Trigonal Al5P2Sb3 from first principles

This crystal was derived from Ga5P2Sb3 (R3m; itself made from GaSb by substitution) by replacing Ga by Al.

How was it computed?
r2SCAN: meta-GGA DFT (our DFT code), gave the structure
HSE06: hybrid DFT (our DFT code), relaxed for itself

Computing times, on virtual CPUs of a shared AMD EPYC server
Method | k-points | One run
r2SCAN (our DFT code) | 7×7×7 | 1.7 min on 1 CPU
HSE06 (our DFT code) | 4×4×4 | 66 s on 2 CPUs
PBE0-1/3 (our DFT code) | 4×4×4 | 76 s on 2 CPUs
One run is the wall time to compute the 10-atom cell from scratch, at fixed geometry with those k-points, plus any analysis of its bands, orbitals and charges, which differs between methods. Semilocal runs correct the energies, forces and stresses of HSE06 (our DFT code) and PBE0-1/3 (our DFT code) for a coarse k-mesh, and a single run's time leaves them out.

Spin-orbit coupling is left out of the properties listed below, though the crystal holds Sb. The formation energy's elemental references include orthorhombic P. For the thermal conductivity, force constants were fitted to randomly displaced supercells, with k-meshes of their own, for the phonons' Boltzmann equation with three-phonon, four-phonon and isotope scattering. The crystal is perfect, ordered and at its 0 K volume, and conduction and scattering by electrons are left out. With r2SCAN or PBEsol, half of about 90 measured crystals came within a fifth and nine in ten within a factor of 2, not counting the softest and most anharmonic, for which no value is given. A random alloy can conduct several times less than an ordered one, and tens of times less if its masses differ widely. A learned potential lacks long-range dipole forces, and is typically 10 to 25% from DFT. The HSE06 k-mesh is coarse, which can put its gap about 0.1 eV off.

What does the calculation predict?
Band gap (eV): r2SCAN gives 0.77, HSE06 gives 1.04
Formation energy (eV/atom): r2SCAN gives −0.373, HSE06 gives −0.381
Volume per atom (Å³): r2SCAN gives 25.68, HSE06 gives 25.59
Mean lattice thermal conductivity at 300 K (W/(m K)): r2SCAN gives 26.7

In r2SCAN the gap is direct; the valence edge is mainly Sb p; the conduction edge is mainly Al s and P s. GAM in the program VASP disagrees on the formation energy, giving 0.331 eV/atom. PBE0-1/3 typically makes a semiconductor's gap 1.1 eV too wide. The hybrid PBE0-1/3 in our DFT code disagrees on the band gap, giving 2.19 eV.

What is known of its stability?
At 0 K, r2SCAN finds no imaginary vibration at the zone centre.

Where are the atoms?
The crystal is trigonal (R3m). Its primitive cell in extended XYZ format, in Å:
10
Lattice="2.0831 3.6081 0 -2.0831 3.6081 0 0 -2.4054 17.0827" pbc="T T T"
P 0 0 12.759
P 0 2.405 6.044
Al 0 0 0.008
Al 0 2.405 13.431
Al 0 0 10.382
Al 0 4.811 6.717
Al 0 2.405 3.668
Sb 0 2.405 16.094
Sb 0 4.811 9.378
Sb 0 0 2.663